Relaxed structures: ScSnTe

Films of ScSnTe were cut with (001), (100) or (101) faces. Each has the bulk's composition, and bare surfaces. Indices refer to the conventional cell of the ordered crystal (P4/nmm). The in-plane lattice was held at the bulk's, and all atoms relaxed.

ScSnTe (P4/nmm), relaxed in LDA (our DFT code):
{"group": "P4/nmm", "origin": 2, "cell": {"a": 4.011, "c": 8.749}, "sites": [["Sc", "2c", 0.25, 0.25, 0.7236], ["Sn", "2a", 0.25, 0.75, 0], ["Te", "2c", 0.25, 0.25, 0.3754]]}

ScSnTe (P4/nmm), relaxed in r2SCAN+SOC (our DFT code):
{"group": "P4/nmm", "origin": 2, "cell": {"a": 4.092, "c": 9.05}, "sites": [["Sc", "2c", 0.25, 0.25, 0.7212], ["Sn", "2a", 0.25, 0.75, 0], ["Te", "2c", 0.25, 0.25, 0.3765]]}

The (001) surface of ScSnTe (P4/nmm), 8.8 Å film, relaxed in r2SCAN (our DFT code):
6
Lattice="4.0909 0 0 0 4.0909 0 0 0 19.6464" pbc="T T F"
Te 2.045 0 6.285
Sc 0 2.045 7.309
Sn 0 0 9.823
Sn 2.045 2.045 9.823
Sc 2.045 0 12.337
Te 0 2.045 13.361

The (001) surface of ScSnTe (P4/nmm), 8.8 Å film, relaxed in PBEsol (VASP):
6
Lattice="4.0532 0 0 0 4.0532 0 0 0 19.6464" pbc="T T F"
Te 2.027 0 6.481
Sc 0 2.027 7.411
Sn 0 0 9.823
Sn 2.027 2.027 9.823
Sc 2.027 0 12.235
Te 0 2.027 13.165

The (001) surface of ScSnTe (P4/nmm), 8.8 Å film, relaxed in LDA (our DFT code):
6
Lattice="4.0118 0 0 0 4.0118 0 0 0 19.6464" pbc="T T F"
Te 2.006 0 6.591
Sc 0 2.006 7.466
Sn 0 0 9.823
Sn 2.006 2.006 9.823
Sc 2.006 0 12.18
Te 0 2.006 13.056

The (001) surface of ScSnTe (P4/nmm), 8.8 Å film, relaxed in r2SCAN+SOC (our DFT code):
6
Lattice="4.0915 0 0 0 4.0915 0 0 0 19.6464" pbc="T T F"
Te 2.046 0 6.294
Sc 0 2.046 7.318
Sn 0 0 9.823
Sn 2.046 2.046 9.823
Sc 2.046 0 12.328
Te 0 2.046 13.353

The (100) surface of ScSnTe (P4/nmm), 10.1 Å film, relaxed in r2SCAN (our DFT code):
15
Lattice="4.0909 0 0 0 9.0635 0 0 0 21.1041" pbc="T T F"
Te 2.045 5.52 6.307
Sn 0 0.31 6.384
Sc 2.045 2.697 6.868
Sc 0 6.42 8.256
Sn 2.045 8.859 8.347
Te 0 3.379 8.684
Sn 0 0.053 10.552
Sc 2.045 2.448 10.552
Te 2.045 5.676 10.552
Te 0 3.379 12.42
Sc 0 6.42 12.848
Sn 2.045 8.859 12.757
Sc 2.045 2.697 14.236
Sn 0 0.31 14.72
Te 2.045 5.52 14.797

The (100) surface of ScSnTe (P4/nmm), 10.1 Å film, relaxed in PBEsol (VASP):
15
Lattice="4.0532 0 0 0 8.8469 0 0 0 21.1041" pbc="T T F"
Sn 0 0.169 6.367
Te 2.027 5.448 6.413
Sc 2.027 2.609 6.883
Sc 0 6.337 8.337
Sn 2.027 8.76 8.396
Te 0 3.297 8.701
Sc 2.027 2.338 10.552
Te 2.027 5.543 10.552
Sn 0 8.781 10.552
Te 0 3.297 12.403
Sn 2.027 8.76 12.708
Sc 0 6.337 12.767
Sc 2.027 2.609 14.221
Sn 0 0.169 14.737
Te 2.027 5.448 14.691

The (100) surface of ScSnTe (P4/nmm), 10.1 Å film, relaxed in LDA (our DFT code):
15
Lattice="4.0118 0 0 0 8.7458 0 0 0 21.1041" pbc="T T F"
Sn 0 0.188 6.413
Te 2.006 5.389 6.467
Sc 2.006 2.578 6.915
Sc 0 6.27 8.373
Sn 2.006 8.645 8.417
Te 0 3.247 8.719
Sc 2.006 2.301 10.552
Te 2.006 5.481 10.552
Sn 0 8.687 10.552
Te 0 3.247 12.385
Sc 0 6.27 12.731
Sn 2.006 8.645 12.687
Sc 2.006 2.578 14.189
Te 2.006 5.389 14.637
Sn 0 0.188 14.691

The (100) surface of ScSnTe (P4/nmm), 10.1 Å film, relaxed in r2SCAN+SOC (our DFT code):
15
Lattice="4.0915 0 0 0 9.0504 0 0 0 21.1041" pbc="T T F"
Te 2.046 5.514 6.313
Sn 0 0.298 6.372
Sc 2.046 2.684 6.871
Sc 0 6.42 8.259
Sn 2.046 8.864 8.346
Te 0 3.381 8.685
Sn 0 0.03 10.552
Sc 2.046 2.428 10.552
Te 2.046 5.679 10.552
Te 0 3.381 12.419
Sc 0 6.42 12.845
Sn 2.046 8.864 12.758
Sc 2.046 2.684 14.233
Sn 0 0.298 14.732
Te 2.046 5.514 14.791

The (101) surface of ScSnTe (P4/nmm), 11.1 Å film, relaxed in r2SCAN (our DFT code):
18
Lattice="9.9437 0 0 0 4.0909 0 0 0 23.1239" pbc="T T F"
Sn 8.793 2.045 6.319
Te 3.027 2.045 6.397
Sc 1.76 0 7.982
Sc 5.63 2.045 8.041
Sn 8.019 0 8.209
Te 4.236 0 9.474
Te 1.224 2.045 10.078
Sn 7.332 2.045 10.542
Sc 9.506 0 11.462
Sc 4.341 2.045 11.662
Sn 6.515 0 12.582
Te 2.679 0 13.046
Te 9.611 2.045 13.65
Sn 5.828 2.045 14.915
Sc 8.217 0 15.083
Sc 2.143 2.045 15.142
Te 0.876 0 16.727
Sn 5.054 0 16.805

The (101) surface of ScSnTe (P4/nmm), 11.1 Å film, relaxed in PBEsol (VASP):
18
Lattice="9.7312 0 0 0 4.0532 0 0 0 23.1239" pbc="T T F"
Te 3.064 2.027 6.506
Sn 9.06 2.027 6.605
Sc 1.621 0 7.991
Sc 5.601 2.027 8.029
Sn 7.934 0 8.342
Te 4.192 0 9.465
Te 1.286 2.027 10.143
Sn 7.235 2.027 10.563
Sc 9.359 0 11.538
Sc 4.192 2.027 11.586
Sn 6.316 0 12.561
Te 2.534 0 12.981
Te 9.359 2.027 13.659
Sn 5.617 2.027 14.781
Sc 7.95 0 15.095
Sc 2.199 2.027 15.133
Sn 4.491 0 16.519
Te 0.756 0 16.618

The (101) surface of ScSnTe (P4/nmm), 11.1 Å film, relaxed in LDA (our DFT code):
18
Lattice="9.6224 0 0 0 4.0118 0 0 0 23.1239" pbc="T T F"
Te 3.078 2.006 6.57
Sn 9.029 2.006 6.739
Sc 1.598 0 8.016
Sc 5.548 2.006 8.068
Sn 7.821 0 8.376
Te 4.159 0 9.496
Te 1.275 2.006 10.151
Sn 7.165 2.006 10.581
Sc 9.26 0 11.541
Sc 4.139 2.006 11.583
Sn 6.234 0 12.543
Te 2.502 0 12.973
Te 9.241 2.006 13.628
Sn 5.579 2.006 14.748
Sc 7.852 0 15.056
Sc 2.18 2.006 15.108
Sn 4.371 0 16.385
Te 0.699 0 16.554

The (101) surface of ScSnTe (P4/nmm), 11.1 Å film, relaxed in r2SCAN+SOC (our DFT code):
18
Lattice="9.9322 0 0 0 4.0915 0 0 0 23.1239" pbc="T T F"
Sn 8.818 2.046 6.347
Te 3.032 2.046 6.401
Sc 1.745 0 7.975
Sc 5.634 2.046 8.039
Sn 8.018 0 8.23
Te 4.23 0 9.466
Te 1.234 2.046 10.085
Sn 7.328 2.046 10.543
Sc 9.5 0 11.471
Sc 4.331 2.046 11.653
Sn 6.503 0 12.581
Te 2.665 0 13.039
Te 9.601 2.046 13.658
Sn 5.813 2.046 14.894
Sc 8.198 0 15.085
Sc 2.154 2.046 15.149
Te 0.867 0 16.723
Sn 5.014 0 16.777
